Relaxed structures: CoAg2CuIn2

In CoAg2CuIn2, every Cu atom was replaced by Pd or Au. Each began in the structure of CoAg2CuIn2, and the atoms and the lattice relaxed within its symmetry.

CoAg2PdIn2 (P3m1), spin-polarized, relaxed in PBEsol (VASP):
{"group": "P3m1", "cell": {"a": 4.503, "c": 5.589}, "sites": [["Ag", "1b", "1/3", "2/3", 0.0115], ["Ag", "1c", "2/3", "1/3", 0.8232], ["Co", "1a", 0, 0, 0.1811], ["In", "1a", 0, 0, 0.6747], ["In", "1c", "2/3", "1/3", 0.3081], ["Pd", "1b", "1/3", "2/3", 0.5014]]}

CoAg2AuIn2 (P3m1), spin-polarized, unstable to distortion according to a learned potential, relaxed in PBEsol (VASP):
{"group": "P3m1", "cell": {"a": 4.562, "c": 5.664}, "sites": [["Ag", "1b", "1/3", "2/3", 0.9982], ["Ag", "1c", "2/3", "1/3", 0.8159], ["Au", "1b", "1/3", "2/3", 0.4866], ["Co", "1a", 0, 0, 0.2059], ["In", "1a", 0, 0, 0.6998], ["In", "1c", "2/3", "1/3", 0.2937]]}

CoAg2AuIn2 (P3m1), held on the lattice of CoAg2CuIn2, spin-polarized, relaxed in r2SCAN (VASP):
{"group": "P3m1", "cell": {"a": 4.558, "c": 5.625}, "sites": [["Ag", "1b", "1/3", "2/3", 0.0034], ["Ag", "1c", "2/3", "1/3", 0.8292], ["Au", "1b", "1/3", "2/3", 0.4949], ["Co", "1a", 0, 0, 0.1774], ["In", "1a", 0, 0, 0.6851], ["In", "1c", "2/3", "1/3", 0.3099]]}

CoAg2AuIn2 (P3m1), held on the lattice of CoAg2CuIn2, spin-polarized, relaxed in PBEsol (VASP):
{"group": "P3m1", "cell": {"a": 4.479, "c": 5.543}, "sites": [["Ag", "1b", "1/3", "2/3", 0.9994], ["Ag", "1c", "2/3", "1/3", 0.8132], ["Au", "1b", "1/3", "2/3", 0.4891], ["Co", "1a", 0, 0, 0.2046], ["In", "1a", 0, 0, 0.7007], ["In", "1c", "2/3", "1/3", 0.2929]]}
